Tetragonal PdLi8 from first principles

PdLi8 was modelled from PdAu8 (I4/mmm) by replacing Au by Li.

r2SCAN: meta-GGA DFT (VASP), gave the structure
MACE-MPA-0: machine-learned potential, relaxed for itself

Computing times, on virtual CPUs of a shared Intel Xeon server
Method | k-points | One run
r2SCAN (VASP) | 8×8×8 | 9 min on 2 CPUs
MACE-MPA-0 | n/a | under 1 s on 1 CPU
One run is the wall time to compute the 9-atom cell from scratch, at fixed geometry with those k-points, plus any analysis of its bands, orbitals and charges, which differs between methods.

The density of states is a broadened average over interpolated bands, and can be 20% or more from the value at the Fermi level itself.

Property | r2SCAN | MACE-MPA-0
Formation energy (eV/atom) | −0.117 | −0.128
Volume per atom (Å³) | 17.39 | 17.36
Bulk modulus (GPa) | n/a | 23
Density of states at E_F (states/eV per atom) | 0.36 | n/a

It has no band gap in r2SCAN.

At 0 K, MACE-MPA-0 finds no imaginary vibration in a supercell of 72 atoms.

The crystal is tetragonal (I4/mmm). Its primitive cell in JSON:
{"lattice_angstrom": [[-4.4184, 4.4184, 2.0048], [4.4184, -4.4184, 2.0048], [4.4184, 4.4184, -2.0048]], "species": ["Pd", "Li", "Li", "Li", "Li", "Li", "Li", "Li", "Li"], "fractional": [[0.0, 0.0, 0.0], [0.349, 0.349, 0.6981], [0.651, 0.651, 0.3019], [0.349, 0.651, 0.0], [0.651, 0.349, 0.0], [0.0, 0.3178, 0.3178], [0.0, 0.6822, 0.6822], [0.3178, 0.0, 0.3178], [0.6822, 0.0, 0.6822]]}